Relaxed structures: InGa6As7

Biaxial strain was applied to InGa6As7 in the (0001) plane. Positive strain is tensile. Indices refer to the conventional cell of the ordered crystal (R3m). On the cubic axes of the simpler crystal in which Ga and In aren't told apart, (0001) is of the type {111}. The atoms and the rest of the lattice relaxed, so that the only stress is the imposed one.

InGa6As7 (R3m), relaxed in HSE06 (VASP):
{"group": "R3m", "cell": {"a": 4.052, "c": 69.63}, "sites": [["As", "3a", 0, 0, 0.108], ["As", "3a", 0, 0, 0.2484], ["As", "3a", 0, 0, 0.3945], ["As", "3a", 0, 0, 0.5349], ["As", "3a", 0, 0, 0.6812], ["As", "3a", 0, 0, 0.8214], ["As", "3a", 0, 0, 0.9619], ["Ga", "3a", 0, 0, 0.1433], ["Ga", "3a", 0, 0, 0.2837], ["Ga", "3a", 0, 0, 0.4298], ["Ga", "3a", 0, 0, 0.5702], ["Ga", "3a", 0, 0, 0.7163], ["Ga", "3a", 0, 0, 0.8567], ["In", "3a", 0, 0, 0.9997]]}

InGa6As7 (R3m), -0.8% biaxial strain in the (0001) plane, relaxed in HSE06 (VASP):
{"group": "R3m", "cell": {"a": 4.022, "c": 69.904}, "sites": [["As", "3a", 0, 0, 0.108], ["As", "3a", 0, 0, 0.2485], ["As", "3a", 0, 0, 0.3945], ["As", "3a", 0, 0, 0.535], ["As", "3a", 0, 0, 0.6813], ["As", "3a", 0, 0, 0.8215], ["As", "3a", 0, 0, 0.962], ["Ga", "3a", 0, 0, 0.1432], ["Ga", "3a", 0, 0, 0.2836], ["Ga", "3a", 0, 0, 0.4297], ["Ga", "3a", 0, 0, 0.5701], ["Ga", "3a", 0, 0, 0.7163], ["Ga", "3a", 0, 0, 0.8567], ["In", "3a", 0, 0, 0.9996]]}

InGa6As7 (R3m), -0.8% biaxial strain in the (0001) plane, relaxed in PBEsol (VASP):
{"group": "R3m", "cell": {"a": 4.014, "c": 69.763}, "sites": [["As", "3a", 0, 0, 0.0381], ["As", "3a", 0, 0, 0.1785], ["As", "3a", 0, 0, 0.3186], ["As", "3a", 0, 0, 0.465], ["As", "3a", 0, 0, 0.6054], ["As", "3a", 0, 0, 0.7516], ["As", "3a", 0, 0, 0.8919], ["Ga", "3a", 0, 0, 0.1433], ["Ga", "3a", 0, 0, 0.2837], ["Ga", "3a", 0, 0, 0.4299], ["Ga", "3a", 0, 0, 0.5702], ["Ga", "3a", 0, 0, 0.7164], ["Ga", "3a", 0, 0, 0.8568], ["In", "3a", 0, 0, 0.0005]]}

InGa6As7 (R3m), -0.8% biaxial strain in the (0001) plane, relaxed in r2SCAN (VASP):
{"group": "R3m", "cell": {"a": 4.02, "c": 69.837}, "sites": [["As", "3a", 0, 0, 0.0381], ["As", "3a", 0, 0, 0.1785], ["As", "3a", 0, 0, 0.3186], ["As", "3a", 0, 0, 0.4651], ["As", "3a", 0, 0, 0.6054], ["As", "3a", 0, 0, 0.7516], ["As", "3a", 0, 0, 0.8919], ["Ga", "3a", 0, 0, 0.1434], ["Ga", "3a", 0, 0, 0.2836], ["Ga", "3a", 0, 0, 0.4299], ["Ga", "3a", 0, 0, 0.5702], ["Ga", "3a", 0, 0, 0.7165], ["Ga", "3a", 0, 0, 0.8568], ["In", "3a", 0, 0, 0.0004]]}

InGa6As7 (R3m), -1.6% biaxial strain in the (0001) plane, relaxed in HSE06 (VASP):
{"group": "R3m", "cell": {"a": 3.989, "c": 70.131}, "sites": [["As", "3a", 0, 0, 0.1081], ["As", "3a", 0, 0, 0.2485], ["As", "3a", 0, 0, 0.3946], ["As", "3a", 0, 0, 0.535], ["As", "3a", 0, 0, 0.6814], ["As", "3a", 0, 0, 0.8216], ["As", "3a", 0, 0, 0.962], ["Ga", "3a", 0, 0, 0.1431], ["Ga", "3a", 0, 0, 0.2835], ["Ga", "3a", 0, 0, 0.4297], ["Ga", "3a", 0, 0, 0.57], ["Ga", "3a", 0, 0, 0.7162], ["Ga", "3a", 0, 0, 0.8566], ["In", "3a", 0, 0, 0.9995]]}

InGa6As7 (R3m), -1.6% biaxial strain in the (0001) plane, relaxed in PBEsol (VASP):
{"group": "R3m", "cell": {"a": 3.981, "c": 70.043}, "sites": [["As", "3a", 0, 0, 0.1082], ["As", "3a", 0, 0, 0.2485], ["As", "3a", 0, 0, 0.3947], ["As", "3a", 0, 0, 0.535], ["As", "3a", 0, 0, 0.6815], ["As", "3a", 0, 0, 0.8216], ["As", "3a", 0, 0, 0.962], ["Ga", "3a", 0, 0, 0.1431], ["Ga", "3a", 0, 0, 0.2835], ["Ga", "3a", 0, 0, 0.4297], ["Ga", "3a", 0, 0, 0.57], ["Ga", "3a", 0, 0, 0.7163], ["Ga", "3a", 0, 0, 0.8566], ["In", "3a", 0, 0, 0.9994]]}

InGa6As7 (R3m), -1.6% biaxial strain in the (0001) plane, relaxed in r2SCAN (VASP):
{"group": "R3m", "cell": {"a": 3.987, "c": 70.107}, "sites": [["As", "3a", 0, 0, 0.0381], ["As", "3a", 0, 0, 0.1784], ["As", "3a", 0, 0, 0.3184], ["As", "3a", 0, 0, 0.465], ["As", "3a", 0, 0, 0.6053], ["As", "3a", 0, 0, 0.7516], ["As", "3a", 0, 0, 0.8918], ["Ga", "3a", 0, 0, 0.1434], ["Ga", "3a", 0, 0, 0.2837], ["Ga", "3a", 0, 0, 0.43], ["Ga", "3a", 0, 0, 0.5703], ["Ga", "3a", 0, 0, 0.7166], ["Ga", "3a", 0, 0, 0.8569], ["In", "3a", 0, 0, 0.0005]]}

InGa6As7 (R3m), -2.4% biaxial strain in the (0001) plane, relaxed in HSE06 (VASP):
{"group": "R3m", "cell": {"a": 3.957, "c": 70.424}, "sites": [["As", "3a", 0, 0, 0.0379], ["As", "3a", 0, 0, 0.1783], ["As", "3a", 0, 0, 0.3185], ["As", "3a", 0, 0, 0.4649], ["As", "3a", 0, 0, 0.6053], ["As", "3a", 0, 0, 0.7514], ["As", "3a", 0, 0, 0.8918], ["Ga", "3a", 0, 0, 0.1435], ["Ga", "3a", 0, 0, 0.2838], ["Ga", "3a", 0, 0, 0.43], ["Ga", "3a", 0, 0, 0.5704], ["Ga", "3a", 0, 0, 0.7166], ["Ga", "3a", 0, 0, 0.8569], ["In", "3a", 0, 0, 0.0007]]}

InGa6As7 (R3m), -2.4% biaxial strain in the (0001) plane, relaxed in PBEsol (VASP):
{"group": "R3m", "cell": {"a": 3.949, "c": 70.325}, "sites": [["As", "3a", 0, 0, 0.1083], ["As", "3a", 0, 0, 0.2485], ["As", "3a", 0, 0, 0.3948], ["As", "3a", 0, 0, 0.5351], ["As", "3a", 0, 0, 0.6817], ["As", "3a", 0, 0, 0.8217], ["As", "3a", 0, 0, 0.962], ["Ga", "3a", 0, 0, 0.1431], ["Ga", "3a", 0, 0, 0.2834], ["Ga", "3a", 0, 0, 0.4296], ["Ga", "3a", 0, 0, 0.5699], ["Ga", "3a", 0, 0, 0.7162], ["Ga", "3a", 0, 0, 0.8565], ["In", "3a", 0, 0, 0.9993]]}

InGa6As7 (R3m), -2.4% biaxial strain in the (0001) plane, relaxed in r2SCAN (VASP):
{"group": "R3m", "cell": {"a": 3.955, "c": 70.375}, "sites": [["As", "3a", 0, 0, 0.1083], ["As", "3a", 0, 0, 0.2485], ["As", "3a", 0, 0, 0.3948], ["As", "3a", 0, 0, 0.5351], ["As", "3a", 0, 0, 0.6817], ["As", "3a", 0, 0, 0.8217], ["As", "3a", 0, 0, 0.962], ["Ga", "3a", 0, 0, 0.1431], ["Ga", "3a", 0, 0, 0.2833], ["Ga", "3a", 0, 0, 0.4296], ["Ga", "3a", 0, 0, 0.5699], ["Ga", "3a", 0, 0, 0.7163], ["Ga", "3a", 0, 0, 0.8565], ["In", "3a", 0, 0, 0.9993]]}

InGa6As7 (R3m), -2.4% biaxial strain in the (0001) plane, other dimensions held, relaxed in HSE06 (VASP):
{"group": "R3m", "cell": {"a": 3.957, "c": 69.661}, "sites": [["As", "3a", 0, 0, 0.038], ["As", "3a", 0, 0, 0.1784], ["As", "3a", 0, 0, 0.3185], ["As", "3a", 0, 0, 0.465], ["As", "3a", 0, 0, 0.6053], ["As", "3a", 0, 0, 0.7515], ["As", "3a", 0, 0, 0.8918], ["Ga", "3a", 0, 0, 0.1434], ["Ga", "3a", 0, 0, 0.2837], ["Ga", "3a", 0, 0, 0.43], ["Ga", "3a", 0, 0, 0.5703], ["Ga", "3a", 0, 0, 0.7165], ["Ga", "3a", 0, 0, 0.8569], ["In", "3a", 0, 0, 0.0006]]}

InGa6As7 (R3m), -2.4% biaxial strain in the (0001) plane, other dimensions held, relaxed in PBEsol (VASP):
{"group": "R3m", "cell": {"a": 3.949, "c": 69.495}, "sites": [["As", "3a", 0, 0, 0.1082], ["As", "3a", 0, 0, 0.2485], ["As", "3a", 0, 0, 0.3948], ["As", "3a", 0, 0, 0.535], ["As", "3a", 0, 0, 0.6816], ["As", "3a", 0, 0, 0.8216], ["As", "3a", 0, 0, 0.9619], ["Ga", "3a", 0, 0, 0.1431], ["Ga", "3a", 0, 0, 0.2834], ["Ga", "3a", 0, 0, 0.4297], ["Ga", "3a", 0, 0, 0.57], ["Ga", "3a", 0, 0, 0.7163], ["Ga", "3a", 0, 0, 0.8566], ["In", "3a", 0, 0, 0.9993]]}

InGa6As7 (R3m), -2.4% biaxial strain in the (0001) plane, other dimensions held, relaxed in r2SCAN (VASP):
{"group": "R3m", "cell": {"a": 3.955, "c": 69.615}, "sites": [["As", "3a", 0, 0, 0.1082], ["As", "3a", 0, 0, 0.2484], ["As", "3a", 0, 0, 0.3948], ["As", "3a", 0, 0, 0.535], ["As", "3a", 0, 0, 0.6816], ["As", "3a", 0, 0, 0.8216], ["As", "3a", 0, 0, 0.9619], ["Ga", "3a", 0, 0, 0.1431], ["Ga", "3a", 0, 0, 0.2834], ["Ga", "3a", 0, 0, 0.4297], ["Ga", "3a", 0, 0, 0.57], ["Ga", "3a", 0, 0, 0.7163], ["Ga", "3a", 0, 0, 0.8565], ["In", "3a", 0, 0, 0.9994]]}
